Relaxed structures: Zn5SeTe4

In Zn5SeTe4, every Zn atom was replaced by Cd or Hg. Each began in the structure of Zn5SeTe4, and the atoms and the lattice relaxed within its symmetry.

Zn5SeTe4 (Imm2), relaxed in LDA (SIESTA):
{"group": "Imm2", "cell": {"a": 4.224, "b": 21.133, "c": 5.943}, "sites": [["Se", "2b", 0, 0.5, 0.7521], ["Te", "4d", 0, 0.0969, 0.7483], ["Te", "4d", 0, 0.3034, 0.7502], ["Zn", "2a", 0, 0, 0.4728], ["Zn", "4d", 0, 0.2007, 0.5075], ["Zn", "4d", 0, 0.4072, 0.5065]]}

Cd5SeTe4 (Imm2), relaxed in LDA (SIESTA):
{"group": "Imm2", "cell": {"a": 4.493, "b": 22.465, "c": 6.329}, "sites": [["Cd", "2a", 0, 0, 0.5253], ["Cd", "4d", 0, 0.2008, 0.4922], ["Cd", "4d", 0, 0.4063, 0.4949], ["Se", "2b", 0, 0.5, 0.2478], ["Te", "4d", 0, 0.0971, 0.2521], ["Te", "4d", 0, 0.3032, 0.2492]]}

Hg5SeTe4 (Imm2), relaxed in LDA (SIESTA):
{"group": "Imm2", "cell": {"a": 4.515, "b": 22.549, "c": 6.369}, "sites": [["Hg", "2a", 0, 0, 0.4758], ["Hg", "4d", 0, 0.2019, 0.509], ["Hg", "4d", 0, 0.4061, 0.5028], ["Se", "2b", 0, 0.5, 0.7518], ["Te", "4d", 0, 0.0976, 0.747], ["Te", "4d", 0, 0.3037, 0.7524]]}
